Relaxed structures: V2TaNbO8

A uniaxial stress strained V2TaNbO8 along [100]. Positive strain is tensile. Indices refer to the conventional cell of the ordered crystal (C2/m). The atoms and the rest of the lattice relaxed, so that the only stress is the imposed one.

V2TaNbO8 (C2/m), spin-polarized, relaxed in PBE (VASP):
{"group": "C2/m", "cell": {"a": 9.442, "b": 6.042, "c": 4.72, "beta": 90.98}, "sites": [["Nb", "2b", 0, 0.5, 0], ["O", "4i", 0.151, 0.5, 0.3025], ["O", "4i", 0.1513, 0, 0.3017], ["O", "8j", 0.0987, 0.2489, 0.8024], ["Ta", "2a", 0, 0, 0], ["V", "4f", 0.25, 0.25, 0.5]]}

V2TaNbO8 (C2/m), -3% uniaxial strain along [100], spin-polarized, relaxed in PBE (VASP):
{"group": "C2/m", "cell": {"a": 9.159, "b": 6.068, "c": 4.804, "beta": 90.88}, "sites": [["Nb", "2b", 0, 0.5, 0], ["O", "4i", 0.1475, 0.5, 0.3098], ["O", "4i", 0.1479, 0, 0.309], ["O", "8j", 0.1033, 0.2489, 0.8111], ["Ta", "2a", 0, 0, 0], ["V", "4f", 0.25, 0.25, 0.5]]}

V2TaNbO8 (C2/m), -1.5% uniaxial strain along [100], spin-polarized, relaxed in PBE (VASP):
{"group": "C2/m", "cell": {"a": 9.301, "b": 6.054, "c": 4.763, "beta": 90.93}, "sites": [["Nb", "2b", 0, 0.5, 0], ["O", "4i", 0.1493, 0.5, 0.3062], ["O", "4i", 0.1497, 0, 0.3054], ["O", "8j", 0.101, 0.2489, 0.8068], ["Ta", "2a", 0, 0, 0], ["V", "4f", 0.25, 0.25, 0.5]]}

V2TaNbO8 (C2/m), +1.5% uniaxial strain along [100], spin-polarized, relaxed in PBE (VASP):
{"group": "C2/m", "cell": {"a": 9.584, "b": 6.028, "c": 4.677, "beta": 91.04}, "sites": [["Nb", "2b", 0, 0.5, 0], ["O", "4i", 0.1525, 0.5, 0.2991], ["O", "4i", 0.1528, 0, 0.2984], ["O", "8j", 0.0966, 0.249, 0.7983], ["Ta", "2a", 0, 0, 0], ["V", "4f", 0.25, 0.25, 0.5]]}

V2TaNbO8 (C2/m), +3% uniaxial strain along [100], spin-polarized, relaxed in PBE (VASP):
{"group": "C2/m", "cell": {"a": 9.726, "b": 6.016, "c": 4.634, "beta": 91.12}, "sites": [["Nb", "2b", 0, 0.5, 0], ["O", "4i", 0.1538, 0.5, 0.2959], ["O", "4i", 0.1539, 0, 0.2953], ["O", "8j", 0.0947, 0.249, 0.7947], ["Ta", "2a", 0, 0, 0], ["V", "4f", 0.25, 0.25, 0.5]]}

V2TaNbO8 (C2/m), +3% uniaxial strain along [100], other dimensions held, spin-polarized, relaxed in PBE (VASP):
{"group": "C2/m", "cell": {"a": 9.726, "b": 6.041, "c": 4.72, "beta": 91.01}, "sites": [["Nb", "2b", 0, 0.5, 0], ["O", "4i", 0.1522, 0, 0.298], ["O", "4i", 0.1522, 0.5, 0.2989], ["O", "8j", 0.0957, 0.2491, 0.8001], ["Ta", "2a", 0, 0, 0], ["V", "4f", 0.25, 0.25, 0.5]]}
